Relaxed structures from a DFT study of interstitial Cu in As2Se3 (P21/c)

They can include metastable forms and reference structures, such as a clean host or a free molecule. Learned potentials proposed many of the starting structures, and made any amorphous part.

A periodic cell (As24CuSe36, charge +1), relaxed in r2SCAN+rVV10:
61
Lattice="0 9.9959 0 0.1042 0 12.0943 12.9675 0 0.0064" pbc="T T T"
As 8.128 6.729 0.127
As 12.37 6.686 0.128
As 3.781 6.81 0.131
Se 12.921 8.781 1.139
Se 4.611 8.882 1.13
Se 8.765 8.791 1.164
Se 1.995 2.032 1.53
Se 10.56 1.978 1.481
Se 6.248 2.075 1.475
Se 6.593 5.92 1.855
Se 10.867 5.866 1.868
Se 2.319 6.031 1.876
Cu 3.003 0.02 2.471
As 1.546 8.123 2.791
As 6.119 8.027 2.903
As 10.298 7.995 2.864
As 0.456 3.007 3.186
As 9.171 3.022 3.194
As 4.87 3.093 3.207
Se 8.585 0.909 4.209
Se 12.884 0.892 4.213
Se 4.279 0.954 4.264
Se 8.898 6.993 4.597
Se 0.289 7.098 4.601
Se 4.618 7.08 4.562
Se 6.424 3.818 4.888
Se 10.751 3.802 4.854
Se 1.993 3.86 4.854
As 11.356 1.747 5.922
As 2.641 1.836 5.934
As 7.114 1.771 5.944
As 10.317 8.235 6.177
As 1.72 8.289 6.214
As 6.023 8.263 6.2
Se 2.374 6.211 7.212
Se 6.638 6.191 7.222
Se 11.039 6.175 7.175
Se 4.087 2.998 7.511
Se 8.514 3.003 7.533
Se 12.777 2.951 7.525
Se 0.179 9.084 7.924
Se 4.509 9.116 7.913
Se 8.84 9.059 7.921
As 8.231 6.927 8.883
As 12.563 6.939 8.883
As 3.921 6.995 8.905
As 2.719 1.947 9.241
As 11.382 1.911 9.241
As 7.081 1.984 9.233
Se 2.081 4.05 10.243
Se 6.498 4.102 10.235
Se 10.882 4.037 10.273
Se 11.102 7.901 10.589
Se 2.487 8.003 10.618
Se 6.849 7.96 10.606
Se 12.966 1.085 10.893
Se 4.327 1.223 10.898
Se 8.621 1.188 10.919
As 0.568 3.153 11.915
As 4.956 3.285 11.938
As 9.305 3.228 11.964

A periodic cell (As24CuSe36, charge +3), relaxed in r2SCAN+rVV10:
61
Lattice="0 9.9959 0 0.1042 0 12.0943 12.9675 0 0.0064" pbc="T T T"
Cu 2.186 9.982 0.038
As 12.56 6.862 0.142
As 3.909 6.698 0.228
As 8.107 6.745 0.208
Se 4.518 8.802 1.217
Se 8.694 8.819 1.24
Se 1.955 2.013 1.338
Se 0.353 8.922 1.302
Se 6.194 1.972 1.48
Se 10.567 2.017 1.454
Se 2.366 5.842 1.907
Se 6.545 5.904 1.893
Se 11.085 6.066 1.887
As 6.071 8.019 2.946
As 10.292 8.126 2.907
As 1.943 7.935 2.995
As 4.79 2.982 3.217
As 9.229 3.061 3.184
As 0.322 2.898 3.28
Se 12.858 0.746 4.246
Se 4.197 0.868 4.215
Se 8.648 0.966 4.218
Se 4.604 7.011 4.628
Se 8.976 7.003 4.615
Se 0.378 7.055 4.627
Se 11.009 3.787 4.728
Se 1.953 3.755 4.836
Se 6.344 3.786 4.885
As 2.65 1.704 5.891
As 11.39 1.73 5.949
As 7.067 1.751 5.903
As 10.327 8.248 6.242
As 1.775 8.281 6.244
As 6.012 8.267 6.202
Se 2.479 6.232 7.3
Se 11.042 6.207 7.254
Se 6.406 6.204 7.404
Se 4.045 2.928 7.508
Se 8.419 2.997 7.527
Se 12.798 2.986 7.523
Se 8.752 9.036 7.931
Se 0.232 9.115 7.922
Se 4.536 9.243 7.904
As 12.6 7 8.923
As 4.106 7.088 8.86
As 8.171 6.936 8.958
As 2.482 2.044 9.142
As 7.107 1.871 9.235
As 11.322 1.98 9.203
Se 2.063 4.136 10.23
Se 6.316 3.932 10.256
Se 10.847 4.096 10.255
Se 6.826 7.971 10.69
Se 11.202 8.011 10.664
Se 4.078 1.062 10.833
Se 2.484 7.968 10.799
Se 8.707 1.173 10.898
Se 12.869 1.178 10.923
As 9.287 3.247 11.936
As 0.527 3.274 11.912
As 4.843 3.122 11.997

A periodic cell (As24CuSe36, charge -1), relaxed in r2SCAN+rVV10:
61
Lattice="0 9.9959 0 0.1042 0 12.0943 12.9675 0 0.0064" pbc="T T T"
As 3.695 6.846 0.078
As 8.019 6.796 0.119
As 12.436 6.874 0.062
Se 8.719 8.82 1.202
Se 0.029 8.893 1.209
Se 4.326 8.87 1.188
Se 2.105 2.184 1.399
Se 10.651 1.986 1.477
Se 6.281 2.065 1.479
Se 2.145 5.905 1.811
Se 6.497 5.943 1.821
Se 10.859 5.949 1.771
As 1.581 8.039 2.848
As 5.904 8.055 2.831
Cu 12.801 5.163 2.871
As 10.26 8.065 2.894
As 0.573 2.972 3.145
As 4.868 3.067 3.209
As 9.327 2.984 3.26
Se 4.266 0.928 4.165
Se 8.628 0.884 4.22
Se 0.131 6.986 4.526
Se 4.527 7.003 4.55
Se 8.894 6.978 4.592
Se 0.292 0.51 4.732
Se 2.068 3.778 4.816
Se 10.973 3.626 4.89
Se 6.486 3.803 4.857
As 2.732 1.712 5.91
As 7.109 1.755 5.925
As 11.573 1.531 6.041
As 5.897 8.267 6.147
As 10.341 8.178 6.188
As 1.576 8.255 6.173
Se 6.567 6.226 7.22
Se 2.172 6.1 7.272
Se 10.931 6.107 7.252
Se 4.27 3.03 7.451
Se 8.537 2.97 7.509
Se 12.858 2.954 7.593
Se 4.302 9.077 7.787
Se 0.067 9.002 7.893
Se 8.807 9.07 7.866
As 3.752 6.93 8.858
As 12.529 6.859 8.914
As 8.151 6.986 8.876
As 7.104 2.011 9.24
As 2.874 2.066 9.162
As 11.462 2.004 9.33
Se 6.585 4.138 10.25
Se 2.303 4.189 10.155
Se 10.81 4.122 10.302
Se 2.403 8.043 10.582
Se 6.76 8.025 10.594
Se 11.111 8.016 10.581
Se 4.411 1.229 10.853
Se 8.652 1.181 10.923
Se 0.108 1.3 10.959
As 5.009 3.272 11.932
As 9.314 3.21 12
As 0.811 3.381 11.951

A periodic cell (As24CuSe36, charge +2, atomic moments summing to 0.8 μB), relaxed in r2SCAN+rVV10:
61
Lattice="0 9.9959 0 0.1042 0 12.0943 12.9675 0 0.0064" pbc="T T T"
Cu 2.164 9.995 0.039
As 12.522 6.833 0.145
As 3.866 6.691 0.222
As 8.136 6.732 0.184
Se 4.51 8.787 1.196
Se 8.74 8.806 1.211
Se 0.297 8.892 1.277
Se 1.937 2.08 1.411
Se 6.216 1.987 1.484
Se 10.552 2.041 1.475
Se 2.333 5.848 1.915
Se 6.594 5.898 1.891
Se 11.059 6.025 1.895
As 6.067 8.012 2.922
As 10.318 8.106 2.895
As 1.871 7.957 2.973
As 4.812 3.01 3.214
As 9.179 3.068 3.199
As 0.37 2.976 3.258
Se 12.864 0.833 4.227
Se 4.198 0.895 4.201
Se 8.597 0.954 4.202
Se 0.354 7.044 4.624
Se 4.633 7.009 4.619
Se 8.973 7.016 4.604
Se 10.849 3.812 4.823
Se 1.982 3.78 4.861
Se 6.359 3.797 4.893
As 2.668 1.722 5.898
As 7.051 1.747 5.91
As 11.359 1.742 5.934
As 6.037 8.249 6.21
As 10.349 8.246 6.227
As 1.759 8.263 6.242
Se 11.036 6.197 7.249
Se 2.453 6.209 7.279
Se 6.555 6.182 7.32
Se 4.075 2.938 7.517
Se 8.424 2.975 7.537
Se 12.765 2.981 7.524
Se 8.802 9.032 7.938
Se 0.231 9.095 7.938
Se 4.531 9.155 7.916
As 8.222 6.921 8.947
As 4.058 7.015 8.885
As 12.589 6.976 8.926
As 7.08 1.884 9.245
As 2.557 2.024 9.168
As 11.332 1.979 9.223
Se 6.338 3.963 10.246
Se 2.099 4.138 10.221
Se 10.801 4.092 10.252
Se 2.493 7.917 10.732
Se 6.847 7.95 10.668
Se 11.184 7.999 10.656
Se 4.13 1.094 10.866
Se 8.658 1.183 10.929
Se 12.885 1.202 10.948
As 0.564 3.298 11.914
As 4.877 3.154 11.995
As 9.261 3.256 11.959

A periodic cell (As24CuSe36, charge +1), relaxed in r2SCAN+rVV10:
61
Lattice="0 9.9959 0 0.1042 0 12.0943 12.9675 0 0.0064" pbc="T T T"
As 3.909 6.832 0.028
As 8.139 6.774 0.093
As 12.411 6.779 0.061
Se 0.152 8.795 1.161
Se 4.471 8.832 1.181
Se 8.792 8.81 1.164
Se 6.308 2.017 1.444
Se 10.585 2.004 1.475
Se 1.866 2.083 1.517
Se 2.192 5.921 1.591
Se 6.614 5.912 1.798
Se 10.92 5.902 1.789
Cu 2.924 4.018 2.711
As 1.704 7.977 2.829
As 6.056 8.014 2.832
As 10.35 8.002 2.833
As 0.256 2.963 3.222
As 4.982 2.966 3.22
As 9.176 3.026 3.193
Se 12.802 0.816 4.218
Se 4.272 0.897 4.232
Se 8.582 0.912 4.202
Se 0.31 6.955 4.533
Se 4.641 6.99 4.533
Se 8.945 6.982 4.546
Se 1.911 3.799 4.882
Se 6.453 3.835 4.896
Se 10.745 3.783 4.886
As 2.74 1.739 5.908
As 7.104 1.769 5.941
As 11.328 1.708 5.957
As 1.722 8.199 6.133
As 6.045 8.227 6.131
As 10.337 8.217 6.146
Se 2.38 6.168 7.201
Se 6.689 6.188 7.208
Se 11.018 6.186 7.211
Se 12.774 2.922 7.533
Se 4.114 2.975 7.505
Se 8.507 2.995 7.541
Se 0.208 9.083 7.83
Se 4.526 9.095 7.826
Se 8.834 9.099 7.852
As 3.968 6.98 8.837
As 8.256 6.988 8.87
As 12.565 6.995 8.88
As 7.079 1.983 9.245
As 11.378 1.922 9.262
As 2.733 1.965 9.258
Se 6.491 4.109 10.229
Se 10.811 4.064 10.225
Se 2.154 4.086 10.251
Se 2.578 8.018 10.556
Se 6.85 8.015 10.585
Se 11.138 8.041 10.573
Se 4.315 1.209 10.93
Se 8.611 1.207 10.948
Se 12.959 1.186 10.946
As 0.579 3.281 11.923
As 4.988 3.268 11.948
As 9.303 3.268 11.962

A periodic cell (As24CuSe36, charge +1), relaxed in r2SCAN+rVV10:
61
Lattice="0 9.9959 0 0.1042 0 12.0943 12.9675 0 0.0064" pbc="T T T"
As 3.836 6.708 0.112
As 8.051 6.709 0.106
As 12.421 6.756 0.127
Se 0.307 8.824 1.124
Se 4.448 8.783 1.143
Se 8.63 8.805 1.113
Se 10.58 1.938 1.536
Se 1.915 2.003 1.503
Se 6.228 1.977 1.489
Se 2.331 5.866 1.85
Se 10.925 5.981 1.848
Se 6.568 5.89 1.863
As 10.149 8.056 2.793
Cu 11.874 9.625 2.838
As 1.85 7.983 2.87
As 5.989 8.019 2.852
As 4.831 3.014 3.199
As 9.107 2.973 3.194
As 0.534 3.053 3.204
Se 4.256 0.913 4.242
Se 8.548 0.887 4.258
Se 12.951 0.964 4.383
Se 0.314 7.077 4.535
Se 4.589 7.013 4.584
Se 8.898 7.08 4.613
Se 10.65 3.867 4.841
Se 2.083 3.825 4.876
Se 6.405 3.822 4.854
As 7.021 1.785 5.945
As 2.782 1.799 5.968
As 11.262 1.876 5.986
As 1.708 8.258 6.196
As 5.988 8.264 6.178
As 10.344 8.293 6.208
Se 2.32 6.178 7.205
Se 6.726 6.2 7.163
Se 11.004 6.211 7.197
Se 8.44 3.008 7.54
Se 4.17 3.038 7.555
Se 12.716 3.036 7.552
Se 0.179 9.101 7.898
Se 4.495 9.056 7.92
Se 8.834 9.114 7.926
As 3.91 6.912 8.871
As 8.242 6.968 8.876
As 12.565 6.971 8.885
As 2.739 1.992 9.245
As 7.053 1.967 9.26
As 11.351 1.973 9.278
Se 2.14 4.092 10.274
Se 6.498 4.074 10.289
Se 10.768 4.071 10.311
Se 2.527 7.924 10.602
Se 6.779 7.938 10.577
Se 11.149 7.978 10.62
Se 8.631 1.15 10.909
Se 4.284 1.19 10.921
Se 12.949 1.181 10.917
As 0.618 3.224 11.973
As 4.957 3.225 11.982
As 9.259 3.179 11.998

A periodic cell (As48CuSe72, charge +1), relaxed in r2SCAN+rVV10:
121
Lattice="0.1042 9.9959 12.0943 -0.1042 9.9959 -12.0943 -12.9675 9.9959 -0.0064" pbc="T T T"
Se -2.52 11.999 -10.616
Se -6.447 15.902 -10.252
As -11.539 18.095 -9.304
As -3.925 13.025 -8.897
Se -4.506 10.911 -7.892
Se -0.191 10.904 -7.867
Se -12.793 17.083 -7.493
Se -8.44 17.061 -7.542
Se -6.667 13.817 -7.233
Se -2.338 13.813 -7.239
As -6.021 11.77 -6.177
As -1.723 11.77 -6.159
As -10.425 21.818 -6.136
As -2.758 8.262 -5.926
As -11.363 18.293 -5.894
As -7.05 18.265 -5.907
Se -2.05 6.217 -4.892
Se -10.714 16.219 -4.896
Se -6.414 16.202 -4.883
Se -2.084 16.188 -4.887
Se -8.951 13.016 -4.584
Se -4.622 13 -4.578
Se -0.319 12.992 -4.563
Se -8.985 22.992 -4.569
Se -4.256 9.094 -4.194
Se -12.888 19.125 -4.186
Se -8.573 19.114 -4.198
Se -4.245 19.094 -4.195
As -4.825 6.964 -3.214
As -0.493 6.993 -3.205
As -9.153 16.989 -3.206
As -4.843 16.971 -3.208
As -0.529 16.966 -3.209
As -10.347 11.98 -2.872
As -6.032 11.99 -2.853
As -1.72 11.973 -2.831
As -10.375 21.973 -2.825
As -6.02 21.988 -2.845
Se -6.607 14.118 -1.86
Se -2.303 14.101 -1.851
Se -2.222 4.086 -1.813
Se -10.96 14.082 -1.844
Se -10.953 24.101 -1.847
Se -6.207 7.983 -1.478
Se -1.908 7.982 -1.475
Se -10.562 17.995 -1.482
Se -6.252 17.988 -1.485
Se -1.981 17.961 -1.505
Se -0.109 1.143 -1.205
Se -8.772 11.224 -1.192
Se -4.474 11.204 -1.174
Se -0.145 11.201 -1.163
Se -8.779 21.203 -1.18
Se -4.454 21.2 -1.179
As -12.459 13.182 -0.159
As -3.786 3.249 -0.124
As -8.121 13.279 -0.146
As -3.811 13.254 -0.127
As -12.461 23.25 -0.126
As -8.125 23.255 -0.137
As -4.814 6.761 0.127
As -0.507 6.758 0.129
As -0.625 16.712 0.104
As -9.17 16.766 0.124
As -4.876 16.751 0.125
As -9.182 26.803 0.117
Se -8.35 8.878 1.124
Se -0.032 18.789 1.132
Se -4.168 8.814 1.174
Se -12.831 18.804 1.173
Se -8.521 18.816 1.173
Se -4.225 18.802 1.173
Se -10.981 12.012 1.537
Se -2.414 12.021 1.472
Se -6.724 12.06 1.476
Se -11.055 22.035 1.472
Se -6.733 22.028 1.466
Se -2.025 5.908 1.848
Se -10.681 15.908 1.843
Se -6.385 15.91 1.855
Se -2.1 15.882 1.86
Se -10.655 26.013 1.859
Cu -9.957 9.948 2.516
As -11.255 18.03 2.843
As -6.957 18.034 2.848
As -6.838 8.014 2.883
As -2.599 8.027 2.85
As -2.673 18.013 2.852
As -12.495 13.017 3.208
As -3.807 13.036 3.203
As -8.112 13.082 3.202
As -12.477 23.03 3.193
As -8.137 23.039 3.192
Se -4.383 10.912 4.2
Se -0.07 10.909 4.197
Se -8.728 20.922 4.189
Se -8.69 10.946 4.269
Se -4.019 7.015 4.568
Se -12.667 17.024 4.571
Se -8.363 17.024 4.578
Se -4.062 17.009 4.592
Se -10.932 13.849 4.866
Se -6.563 13.806 4.894
Se -2.24 13.809 4.879
Se -10.906 23.823 4.857
As -5.856 11.763 5.942
As -1.581 11.755 5.918
As -10.239 21.779 5.906
As -2.632 8.25 6.175
As -11.281 18.253 6.178
As -6.967 18.256 6.176
Se -10.624 16.209 7.239
Se -6.327 16.205 7.232
Se -4.487 13.007 7.537
Se -0.19 12.989 7.524
Se -12.808 19.092 7.894
Se -8.472 19.121 7.898
As -9.049 17.003 8.898
As -1.591 11.966 9.242
Se -6.503 14.112 10.241
Se -10.472 18.018 10.622

A periodic cell (As48CuSe72, charge -1), relaxed in r2SCAN+rVV10:
121
Lattice="0.1042 9.9959 12.0943 -0.1042 9.9959 -12.0943 -12.9675 9.9959 -0.0064" pbc="T T T"
Se -2.396 11.992 -10.645
Se -6.512 15.914 -10.245
As -11.46 17.937 -9.217
As -3.722 12.989 -8.856
Se -4.396 10.877 -7.89
Se -12.837 16.824 -7.533
Se -8.502 16.982 -7.51
Se -12.844 20.481 -7.436
Se -2.083 13.611 -7.212
Se -6.581 13.778 -7.231
As -5.916 11.728 -6.187
As -10.462 21.684 -6.173
As -1.5 11.495 -6.073
As -11.522 18.218 -5.973
As -2.691 8.149 -5.902
As -7.12 18.252 -5.926
Se -6.44 16.203 -4.879
Se -2.085 16.191 -4.912
Se -2.12 6.082 -4.819
Se -10.819 16.132 -4.836
Se -8.841 12.936 -4.633
Se -4.538 12.973 -4.589
Se -8.964 23.023 -4.579
Se -0.224 12.949 -4.512
Se -8.665 19.08 -4.25
Se -4.23 9.048 -4.215
Se -0.036 8.989 -4.209
Se -4.277 19.084 -4.196
As -0.516 6.858 -3.181
As -4.854 6.953 -3.199
As -0.529 16.945 -3.215
As -9.24 16.95 -3.238
As -4.865 16.962 -3.209
As -10.267 11.966 -2.9
As -5.981 11.994 -2.872
As -10.318 21.998 -2.868
As -1.668 11.989 -2.817
As -6.029 21.979 -2.835
Se -10.834 14.104 -1.961
Se -2.298 4.071 -1.854
Se -6.562 14.099 -1.853
Se -2.263 14.097 -1.803
Se -10.912 24.087 -1.805
Se -6.281 7.983 -1.49
Se -1.924 7.988 -1.497
Se -10.599 18.008 -1.489
Se -6.241 17.984 -1.475
Se -1.923 17.983 -1.495
Se -0.05 1.243 -1.178
Se -8.706 11.184 -1.223
Se -4.438 11.19 -1.185
Se -8.744 21.194 -1.186
Se -4.455 21.168 -1.169
Se -0.122 11.187 -1.14
As -8.133 13.242 -0.152
As -12.338 13.324 -0.18
As -3.758 3.207 -0.105
As -3.805 13.229 -0.113
As -12.427 23.226 -0.1
As -8.095 23.226 -0.112
As -4.911 6.759 0.124
As -0.491 6.844 0.085
As -9.172 16.82 0.08
As -4.843 16.753 0.12
As -0.53 16.755 0.109
As -9.206 26.736 0.123
Se -8.608 8.8 1.192
Se -4.258 8.821 1.169
Se -8.509 18.841 1.183
Se -4.175 18.783 1.202
Se -12.831 18.878 1.165
Se -12.88 28.788 1.199
Se -10.946 12.172 1.397
Se -6.774 12.019 1.485
Se -2.421 11.983 1.49
Se -11.013 22 1.492
Se -6.663 22.015 1.472
Se -2.043 5.994 1.835
Se -10.722 15.922 1.845
Se -6.381 15.901 1.82
Se -2.052 15.865 1.809
Se -10.73 25.856 1.817
As -6.942 18.011 2.839
As -11.224 18.097 2.794
Cu -0.07 5.291 2.903
As -7.029 8.027 2.857
As -2.702 8.133 2.863
As -2.607 17.962 2.869
As -12.492 13.033 3.143
As -8.202 13.018 3.218
As -3.832 12.997 3.209
As -12.416 23.009 3.214
As -8.056 23.009 3.202
Se -8.771 10.893 4.212
Se -4.44 10.892 4.218
Se -0.049 10.896 4.211
Se -8.647 20.881 4.173
Se -12.725 17.172 4.525
Se -4.047 7.035 4.576
Se -4.025 16.948 4.583
Se -8.357 17 4.563
Se -10.972 13.764 4.824
Se -6.59 13.799 4.865
Se -2.247 13.77 4.867
Se -10.843 23.768 4.884
As -1.579 11.728 5.922
As -5.963 11.76 5.936
As -10.156 21.709 5.897
As -2.66 8.263 6.181
As -11.23 18.245 6.209
As -6.95 18.208 6.171
Se -10.626 16.146 7.186
Se -6.318 16.155 7.23
Se -0.173 12.947 7.51
Se -4.523 12.968 7.518
Se -8.482 19.044 7.886
Se -12.77 19.068 7.9
As -9.079 16.919 8.885
As -1.553 11.951 9.264
Se -6.469 14.097 10.278
Se -10.482 17.962 10.598

A periodic cell (As48CuSe72, charge +2, atomic moments summing to 0.8 μB), relaxed in r2SCAN+rVV10:
121
Lattice="0.1042 9.9959 12.0943 -0.1042 9.9959 -12.0943 -12.9675 9.9959 -0.0064" pbc="T T T"
Se -2.52 12.032 -10.636
Se -6.442 15.895 -10.232
As -11.355 18.012 -9.256
As -3.942 13.029 -8.919
Se -4.519 10.908 -7.919
Se -0.213 10.91 -7.933
Se -12.749 17.016 -7.507
Se -8.455 17.023 -7.529
Se -6.69 13.787 -7.241
Se -2.379 13.815 -7.247
As -6.022 11.74 -6.187
As -1.727 11.749 -6.22
As -10.385 21.725 -6.236
As -7.054 18.261 -5.952
As -2.727 8.249 -5.91
As -11.336 18.252 -5.938
Se -2.059 6.203 -4.854
Se -10.64 16.213 -4.857
Se -2.05 16.184 -4.884
Se -6.525 16.205 -4.827
Se -8.968 12.968 -4.596
Se -4.635 12.992 -4.595
Se -0.34 12.994 -4.606
Se -9.004 22.945 -4.594
Se -4.23 9.082 -4.178
Se -12.847 19.095 -4.216
Se -4.261 19.059 -4.201
Se -8.551 19.173 -4.228
As -9.028 17.031 -3.266
As -4.806 6.962 -3.178
As -0.481 6.99 -3.204
As -4.854 16.947 -3.203
As -0.496 16.961 -3.192
As -10.53 22.015 -2.96
As -6.038 11.978 -2.865
As -1.768 11.984 -2.907
As -6.003 21.883 -2.859
As -10.362 11.972 -2.847
Se -2.307 4.094 -1.865
Se -10.948 14.096 -1.865
Se -6.613 14.094 -1.858
Se -2.285 14.088 -1.856
Se -11.005 24.114 -1.89
Se -6.229 7.959 -1.461
Se -1.851 8.03 -1.457
Se -6.216 17.976 -1.464
Se -1.917 17.96 -1.472
Se -10.573 17.93 -1.402
Se -8.967 21.089 -1.257
Se -0.144 1.202 -1.163
Se -8.778 11.194 -1.188
Se -4.461 11.196 -1.194
Se -0.193 11.203 -1.182
Se -4.441 21.178 -1.17
As -12.53 23.289 -0.183
As -3.808 3.256 -0.141
As -8.131 13.241 -0.137
As -3.823 13.246 -0.142
As -12.459 13.258 -0.142
As -8.228 23.152 -0.113
Cu -10.808 20.004 -0.003
As -4.836 6.738 0.138
As -0.413 6.842 0.11
As -4.822 16.74 0.14
As -0.514 16.745 0.134
As -9.154 26.723 0.133
As -9.087 16.698 0.172
Se -8.501 8.791 1.162
Se -4.205 8.808 1.168
Se -8.454 18.785 1.181
Se -4.183 18.79 1.193
Se -12.834 28.787 1.179
Se -12.645 18.901 1.251
Se -11.041 22.066 1.394
Se -11.063 12.028 1.455
Se -6.729 12.027 1.469
Se -2.429 12.01 1.462
Se -6.793 21.959 1.454
Se -1.87 6.029 1.864
Se -10.612 15.87 1.879
Se -6.361 15.899 1.853
Se -2.032 15.892 1.855
Se -10.665 25.885 1.855
As -6.935 8.027 2.835
As -2.642 8.103 2.856
As -6.878 18.003 2.903
As -2.606 18.008 2.863
As -11.083 17.97 2.952
As -12.484 13.03 3.169
As -8.149 13.025 3.19
As -3.793 13.038 3.201
As -8.163 22.998 3.203
As -12.588 22.955 3.26
Se -0.095 10.815 4.225
Se -8.741 10.899 4.165
Se -4.385 10.926 4.198
Se -8.766 20.889 4.205
Se -3.994 7.029 4.565
Se -12.609 17.039 4.585
Se -8.306 16.991 4.603
Se -4.01 16.994 4.593
Se -2.124 13.781 4.827
Se -10.92 13.8 4.853
Se -6.594 13.801 4.882
Se -10.974 23.769 4.85
As -5.931 11.744 5.9
As -10.277 21.729 5.928
As -1.592 11.724 5.951
As -2.61 8.244 6.192
As -6.918 18.236 6.217
As -11.228 18.258 6.228
Se -10.589 16.186 7.231
Se -6.265 16.171 7.244
Se -4.545 12.959 7.526
Se -0.19 12.962 7.527
Se -12.768 19.087 7.922
Se -8.431 19.074 7.931
As -9.024 16.954 8.916
As -1.606 11.961 9.257
Se -6.667 13.963 10.226
Se -10.445 17.957 10.63

A periodic cell (As24CuSe36, charge +1), relaxed in r2SCAN+rVV10:
61
Lattice="0 9.9959 0 0.1042 0 12.0943 12.9675 0 0.0064" pbc="T T T"
As 3.762 6.775 0.119
As 8.023 6.766 0.11
As 12.482 6.867 0.099
Se 4.387 8.823 1.181
Se 8.691 8.819 1.157
Se 0.101 8.901 1.187
Se 6.342 1.994 1.435
Se 1.979 2.135 1.42
Se 10.645 2.083 1.461
Se 6.533 5.908 1.836
Se 2.224 5.954 1.834
Se 10.855 5.963 1.781
As 5.951 8.022 2.847
As 1.674 8.075 2.833
As 10.241 8.089 2.843
As 9.139 3.025 3.123
As 4.937 3.011 3.157
As 0.724 3.147 3.23
Cu 12.201 4.998 3.517
Se 4.346 0.892 4.165
Se 8.646 0.914 4.163
Se 12.94 1.06 4.167
Se 0.175 7.062 4.5
Se 4.558 6.983 4.562
Se 8.877 7.058 4.574
Se 6.484 3.796 4.847
Se 2.312 3.835 4.878
Se 10.621 3.882 4.901
As 2.864 1.742 5.905
As 7.119 1.738 5.891
As 11.457 1.816 5.908
As 1.686 8.199 6.205
As 5.953 8.214 6.158
As 10.28 8.279 6.186
Se 6.614 6.177 7.225
Se 10.943 6.235 7.24
Se 2.251 6.143 7.254
Se 4.262 2.946 7.524
Se 8.507 2.959 7.506
Se 12.865 3.039 7.483
Se 4.39 9.05 7.848
Se 0.173 9.104 7.873
Se 8.751 9.098 7.894
As 3.851 6.943 8.896
As 8.168 6.978 8.895
As 12.527 6.999 8.901
As 7.148 1.917 9.239
As 2.808 1.971 9.229
As 11.453 2.023 9.211
Se 6.552 4.048 10.206
Se 2.245 4.119 10.192
Se 10.856 4.141 10.202
Se 2.472 8.005 10.61
Se 6.746 8.001 10.601
Se 11.14 8.046 10.624
Se 4.34 1.199 10.929
Se 8.759 1.194 10.893
Se 13.01 1.259 10.902
As 0.68 3.338 11.891
As 5.048 3.251 11.943
As 9.346 3.271 11.915

A periodic cell (As24CuSe36, charge -1), relaxed in r2SCAN+rVV10:
61
Lattice="0 9.9959 0 0.1042 0 12.0943 12.9675 0 0.0064" pbc="T T T"
As 12.39 6.798 0.049
As 8.064 6.744 0.127
As 3.735 6.842 0.062
Se 0.013 8.821 1.186
Se 8.816 8.755 1.206
Se 4.403 8.861 1.16
Se 10.634 1.916 1.481
Se 2.12 1.978 1.45
Se 6.285 2.023 1.466
Cu 0.159 4.866 1.74
Se 10.891 5.831 1.777
Se 6.532 5.914 1.836
Se 2.284 5.971 1.906
As 5.957 8.04 2.829
As 10.342 7.967 2.915
As 1.556 8.079 2.889
As 0.565 2.934 3.092
As 4.868 3.042 3.181
As 9.325 2.947 3.252
Se 4.263 0.922 4.17
Se 8.628 0.856 4.233
Se 0.224 6.916 4.56
Se 8.915 6.939 4.594
Se 4.548 7.041 4.551
Se 0.252 0.514 4.707
Se 11.001 3.624 4.839
Se 2.053 3.811 4.768
Se 6.477 3.794 4.829
As 2.721 1.761 5.88
As 7.105 1.759 5.92
As 11.556 1.566 6.033
As 1.537 8.285 6.15
As 10.369 8.149 6.182
As 5.927 8.284 6.168
Se 10.965 6.079 7.238
Se 6.578 6.216 7.21
Se 2.183 6.127 7.273
Se 4.264 3.045 7.416
Se 8.53 2.98 7.502
Se 12.864 2.974 7.588
Se 4.352 9.094 7.809
Se 8.84 9.035 7.871
Se 13.012 9.008 7.908
As 3.765 6.929 8.849
As 8.178 6.945 8.866
As 12.535 6.859 8.909
As 2.858 2.115 9.144
As 7.116 1.996 9.231
As 11.473 2.022 9.33
Se 2.321 4.235 10.149
Se 6.582 4.111 10.256
Se 10.843 4.125 10.349
Se 2.42 8.031 10.595
Se 6.811 7.985 10.61
Se 11.075 7.988 10.556
Se 4.397 1.228 10.82
Se 8.671 1.159 10.906
Se 13.049 1.252 10.962
As 5.013 3.246 11.932
As 9.325 3.177 12.007
As 0.916 3.276 12.012

A periodic cell (As24CuSe36, charge -1), relaxed in r2SCAN+rVV10:
61
Lattice="0 9.9959 0 0.1042 0 12.0943 12.9675 0 0.0064" pbc="T T T"
As 3.704 6.78 0.125
As 8.087 6.764 0.107
As 12.47 6.812 0.131
Se 4.416 8.829 1.173
Se 8.73 8.811 1.165
Se 0.092 8.883 1.182
Se 6.224 2.006 1.407
Se 1.943 2.017 1.512
Se 10.561 1.998 1.479
Se 6.569 5.885 1.797
Se 10.92 5.942 1.814
Se 2.194 5.978 1.864
As 5.965 7.993 2.812
As 10.316 8.041 2.827
As 1.652 8.11 2.872
As 4.855 2.979 3.132
As 9.148 2.997 3.199
As 0.524 3.065 3.179
Se 4.253 0.86 4.144
Se 12.886 0.943 4.232
Se 8.635 0.885 4.254
Se 4.581 6.939 4.527
Se 0.245 7.046 4.555
Se 8.942 6.999 4.55
Se 2.105 3.841 4.811
Se 6.419 3.786 4.816
Se 10.718 3.833 4.857
As 2.694 1.708 5.798
As 7.05 1.758 5.912
As 11.407 1.81 5.925
As 6.007 8.12 6.124
As 1.667 8.249 6.141
As 10.348 8.213 6.159
Se 6.704 6.097 7.206
Se 10.986 6.167 7.23
Se 2.321 6.053 7.311
Se 4.129 2.803 7.452
Se 8.43 2.957 7.543
Se 12.868 3.105 7.568
Se 4.468 8.995 7.781
Se 0.147 9.074 7.826
Se 8.802 9.057 7.853
Cu 2.187 3.75 8.533
As 3.884 6.925 8.912
As 8.223 6.951 8.881
As 12.556 6.969 8.892
As 2.701 1.442 9.055
As 7.017 1.952 9.268
As 11.502 2.016 9.273
Se 6.392 4.077 10.229
Se 10.838 4.099 10.303
Se 6.802 7.982 10.583
Se 11.154 8.006 10.609
Se 2.502 8.064 10.588
Se 2.296 4.506 10.716
Se 0.18 1.257 10.845
Se 4.221 1.16 10.861
Se 8.641 1.191 10.898
As 4.786 3.272 11.897
As 9.275 3.23 11.969
As 0.684 3.306 12.023
